Relaxed structures: In4As3Sb

One point defect at a time was put into In4As3Sb: In vacancy (site 5 of 6); Sb-on-As antisite (site 2 of 4); H interstitial. The perfect cell has 32 atoms. Its lattice was held, and the atoms relaxed.

A neutral In vacancy (site 5 of 6) in In4As3Sb (Cm), 32-atom cell, relaxed in r2SCAN:
31
Lattice="0 -8.7783 0 -0.0033 4.3891 -7.6043 14.4458 0 0.0062" pbc="T T T"
As 11.736 -2.189 -6.477
As 11.736 2.189 -6.477
In 7.142 -2.273 -6.417
In 14.411 -2.174 -6.366
In 14.411 2.174 -6.366
In 7.142 2.273 -6.417
As 4.427 -2.255 -6.246
As 4.427 2.255 -6.246
In 10.785 -4.389 -5.251
In 10.946 0 -5.198
As 8.087 -4.389 -5.104
As 0.852 0 -5.051
In 3.535 0 -5.113
Sb 8.129 0 -5.113
In 3.563 -4.389 -4.795
Sb 0.522 -4.389 -4.609
Sb 12.282 -4.389 -2.826
As 11.84 0 -2.665
In 7.214 -4.389 -2.541
Sb 4.503 0 -2.46
In 0.108 0 -2.444
In 7.335 0 -2.441
As 4.522 -4.389 -2.311
In 10.964 -6.609 -1.409
In 10.964 -2.169 -1.409
As 0.796 -6.453 -1.285
As 8.222 -6.548 -1.292
As 0.796 -2.325 -1.285
As 8.222 -2.231 -1.292
In 3.426 -6.553 -1.115
In 3.426 -2.225 -1.115

A neutral In vacancy (site 5 of 6) in In4As3Sb (Cm), 32-atom cell, relaxed in PBEsol:
31
Lattice="0 -8.7399 0 -0.0042 4.37 -7.571 14.3763 0 0.0079" pbc="T T T"
In 7.104 -2.266 -6.376
In 0.003 -2.184 -6.383
As 11.702 -2.201 -6.375
In 0.003 2.184 -6.383
As 11.702 2.201 -6.375
In 7.104 2.266 -6.376
As 4.405 -2.232 -6.282
As 4.405 2.232 -6.282
As 8.068 -4.37 -5.055
In 10.778 -4.37 -5.079
As 0.841 0 -5.06
In 3.511 0 -5.126
Sb 8.107 0 -5.077
In 10.931 0 -5.115
In 3.53 -4.37 -4.884
Sb 0.618 -4.37 -4.605
Sb 12.297 -4.37 -2.63
As 11.768 0 -2.584
In 7.171 -4.37 -2.522
In 0.101 0 -2.452
Sb 4.449 0 -2.469
As 4.489 -4.37 -2.394
In 7.277 0 -2.419
As 0.731 -6.355 -1.376
As 0.731 -2.384 -1.376
In 10.88 -6.561 -1.335
As 8.161 -6.522 -1.265
As 8.161 -2.218 -1.265
In 10.88 -2.179 -1.335
In 3.377 -6.486 -1.175
In 3.377 -2.254 -1.175

A neutral Sb-on-As antisite (site 2 of 4) in In4As3Sb (Cm), 32-atom cell, relaxed in r2SCAN:
32
Lattice="0 -8.7783 0 -0.0033 4.3891 -7.6043 14.4458 0 0.0062" pbc="T T T"
In 7.201 -2.248 -6.369
In 14.387 2.141 -6.373
As 4.482 2.177 -6.352
In 7.136 2.25 -6.382
As 4.554 -2.181 -6.326
As 11.689 -2.214 -6.328
In 14.327 -2.136 -6.287
As 11.736 2.203 -6.348
In 10.736 -4.408 -5.177
In 3.533 -0.011 -5.171
Sb 0.957 -4.387 -5.077
In 3.755 -4.386 -5.066
As 8.067 -4.403 -5.092
As 0.845 -0.002 -5.088
Sb 8.171 0.017 -5.075
In 10.953 0.006 -5.065
In 14.421 -0.071 -2.559
As 4.601 -4.363 -2.525
In 7.274 -4.382 -2.522
Sb 11.656 -4.384 -2.544
In 14.437 -4.291 -2.483
Sb 4.507 -0.016 -2.55
As 11.751 -0.024 -2.516
In 7.295 -0.007 -2.441
Sb 0.929 -6.574 -1.254
In 10.798 -6.68 -1.217
As 8.136 -6.589 -1.246
In 3.722 -6.49 -1.219
In 3.563 -2.278 -1.228
As 0.903 -2.187 -1.246
As 8.122 -2.192 -1.233
In 10.767 -2.118 -1.205

A neutral Sb-on-As antisite (site 2 of 4) in In4As3Sb (Cm), 32-atom cell, relaxed in PBEsol:
32
Lattice="0 -8.7399 0 -0.0042 4.37 -7.571 14.3763 0 0.0079" pbc="T T T"
In 7.097 2.239 -6.353
As 4.531 -2.171 -6.297
In 7.168 -2.235 -6.339
As 11.63 -2.206 -6.298
In 14.257 -2.13 -6.259
In 14.32 2.134 -6.342
As 4.456 2.166 -6.323
As 11.68 2.193 -6.319
In 10.68 -4.392 -5.155
Sb 0.955 -4.367 -5.054
As 8.023 -4.385 -5.068
As 0.837 -0.003 -5.067
In 3.51 -0.012 -5.149
In 3.74 -4.367 -5.042
Sb 8.133 0.019 -5.05
In 10.903 0.006 -5.041
In 7.244 -4.362 -2.509
Sb 11.595 -4.366 -2.534
As 4.582 -4.343 -2.514
In 14.363 -4.27 -2.472
In 14.355 -0.069 -2.545
Sb 4.482 -0.017 -2.54
As 11.696 -0.025 -2.504
In 7.257 -0.007 -2.429
In 10.748 -6.653 -1.211
As 8.097 -6.559 -1.24
Sb 0.926 -6.542 -1.25
In 3.707 -6.461 -1.214
In 3.545 -2.268 -1.224
As 0.899 -2.176 -1.24
As 8.083 -2.182 -1.225
In 10.717 -2.109 -1.198

A neutral H interstitial in In4As3Sb (Cm), 32-atom cell, relaxed in r2SCAN:
33
Lattice="0 -8.7783 0 -0.0033 4.3891 -7.6043 14.4458 0 0.0062" pbc="T T T"
In 7.229 -2.259 -6.355
In 7.229 2.259 -6.356
As 11.712 -2.203 -6.308
As 4.562 -2.094 -6.334
In 14.353 -2.136 -6.328
As 4.562 2.093 -6.339
In 14.353 2.137 -6.329
As 11.712 2.204 -6.309
In 3.6 -4.39 -5.612
In 10.775 -4.389 -5.142
In 3.463 0.001 -5.107
Sb 0.9 -4.389 -5.021
As 8.081 -4.389 -5.041
As 0.804 0.001 -5.046
Sb 8.189 0 -5.044
In 10.998 0.001 -5.018
H 4.263 -4.398 -3.614
In 7.399 -4.389 -2.455
Sb 11.715 -4.389 -2.506
In 0.014 0.001 -2.484
Sb 4.498 0.001 -2.506
As 11.787 0.001 -2.471
In 0.07 -4.389 -2.352
In 7.305 0.001 -2.418
As 4.692 -4.391 -2.124
In 10.829 -6.674 -1.182
As 0.885 -6.6 -1.188
As 8.173 -6.612 -1.211
As 0.884 -2.177 -1.189
In 3.519 -2.216 -1.155
As 8.173 -2.166 -1.211
In 10.829 -2.104 -1.183
In 3.52 -6.563 -1.149

A neutral H interstitial in In4As3Sb (Cm), 32-atom cell, relaxed in PBEsol:
33
Lattice="0 -8.7399 0 -0.0042 4.37 -7.571 14.3763 0 0.0079" pbc="T T T"
In 7.201 -2.245 -6.329
As 11.65 -2.193 -6.281
As 4.547 -2.073 -6.295
In 14.281 -2.133 -6.298
As 4.546 2.071 -6.306
In 14.282 2.135 -6.299
In 7.2 2.245 -6.33
As 11.651 2.195 -6.283
In 3.587 -4.372 -5.595
In 10.715 -4.37 -5.123
In 3.432 0.003 -5.073
Sb 0.896 -4.369 -4.996
As 8.036 -4.37 -5.022
As 0.785 0.001 -5.027
Sb 8.155 0.001 -5.02
In 10.951 0.002 -4.995
H 4.232 -4.386 -3.604
Sb 11.656 -4.37 -2.502
In 0.022 0.002 -2.474
Sb 4.474 0.003 -2.49
As 11.736 0.001 -2.463
In 7.365 -4.37 -2.445
In 7.266 0 -2.408
In 0.07 -4.37 -2.339
As 4.674 -4.372 -2.098
As 0.878 -6.573 -1.181
As 8.134 -6.584 -1.208
In 10.78 -6.644 -1.181
As 0.877 -2.165 -1.183
As 8.135 -2.155 -1.209
In 10.78 -2.094 -1.183
In 3.503 -6.535 -1.131
In 3.501 -2.205 -1.143
